Tetragonal PtCd8 from first principles

PtCd8 was derived from PtAu8 (I4/mmm) by replacing Au by Cd.

Method
Structure relaxed by r2SCAN in our DFT code. Relaxed separately: PBEsol (our DFT code), the machine-learned potential PET-OMAD-S and optPBE-vdW (VASP).

Computing times, on virtual CPUs of a shared AMD EPYC server
Method | k-points | One run
r2SCAN (our DFT code) | 9×9×9 | 2.2 min on 1 CPU
PBEsol (our DFT code) | 9×9×9 | 82 s on 1 CPU
optPBE-vdW (VASP) | 9×9×9 | not given
HSE06 (our DFT code) | 9×9×9 | 65 s on 16 CPUs
PET-OMAD-S | n/a | under 1 s on 1 CPU
One run is the wall time to compute the 9-atom cell from scratch, at fixed geometry with those k-points, plus any analysis of its bands, orbitals and charges, which differs between methods.

optPBE-vdW is a nonlocal van der Waals functional whose exchange was fitted to molecular dimers. The density of states is a broadened average over interpolated bands, and can be 20% or more from the value at the Fermi level itself.

Properties
Property | Method and value
Formation energy (eV/atom) | r2SCAN gives −0.068, PBEsol gives −0.057, PET-OMAD-S gives −0.084, optPBE-vdW gives −0.047
Volume per atom (Å³) | r2SCAN gives 20.04, PBEsol gives 19.40, PET-OMAD-S gives 19.37, optPBE-vdW gives 21.32
Density of states at E_F (states/eV per atom) | r2SCAN gives 0.33, PBEsol gives 0.34, optPBE-vdW gives 0.38
Highest phonon at Γ (cm⁻¹) | PBEsol gives 134, PET-OMAD-S gives 150

It has no band gap in r2SCAN, and the states at the Fermi level are mainly Cd p and Cd s. It has none in HSE06 either.

Stability
At 0 K, r2SCAN finds it unstable against strain.

Structure
The crystal is tetragonal (I4/mmm). Its primitive cell in POSCAR format:
PtCd8
1.0
-4.5834 4.5834 2.1461
4.5834 -4.5834 2.1461
4.5834 4.5834 -2.1461
Pt Cd
1 8
Direct
0 0 0
0.3395 0.3395 0.6791
0.6605 0.6605 0.3209
0.3395 0.6605 0
0.6605 0.3395 0
0 0.3265 0.3265
0 0.6735 0.6735
0.3265 0 0.3265
0.6735 0 0.6735